Computed properties of Ir2MoWO10 (Cm)

Ir2MoWO10 was modelled from IrMoO5 (Pmn21; itself made from Ta2O5 by substitution) by replacing 50% of the Mo by W in an ordered pattern.

We optimised the atoms and lattice with plane-wave PBEsol in VASP, keeping the symmetry. For comparison we relaxed it with the machine-learned potential PET-MAD-S 1.6.

Computing times, on virtual CPUs of a shared server
Method | k-points | One run
PBEsol (VASP) | 6×6×5 | 2.9 min on 6 CPUs
r2SCAN (VASP) | 6×6×5 | 4.3 min on 8 CPUs
PET-MAD-S 1.6 | n/a | under 1 s on 1 CPU
One run is the wall time to compute the 14-atom cell from scratch, at fixed geometry with those k-points, plus any analysis of its bands, orbitals and charges, which differs between methods.

The density of states is a broadened average over interpolated bands, and can be 20% or more from the value at the Fermi level itself.

The crystal is monoclinic, Cm (No. 8), with a = 7.827 Å, b = 7.530 Å, c = 6.473 Å, β = 107.6°. Its sites are O 2a (0.660, 0, 0.636), 2a (0.158, 0, 0.638), 2a (0.842, 0, 0.369), 2a (0.343, 0, 0.371), 4b (0.077, 0.250, 0.306), 4b (0.423, 0.250, 0.691), 2a (0.998, 0, 0.991), 2a (0.497, 0, 0.990); W 2a (0.925, 0, 0.700); Mo 2a (0.425, 0, 0.702); Ir 2a (0.575, 0, 0.302), 2a (0.077, 0, 0.304).

Property | PBEsol | PET-MAD-S 1.6
Formation energy (eV/atom) | −1.408 | n/a
Volume per atom (Å³) | 12.99 | 12.97
Density of states within 0.4 eV of E_F (states/eV per atom) | 0.30 | n/a

It has no band gap in PBEsol, and the states at the Fermi level are mainly Ir d and O p.

At 0 K, PET-MAD-S 1.6 finds it unstable, with imaginary vibration at the zone centre (down to 52i cm⁻¹).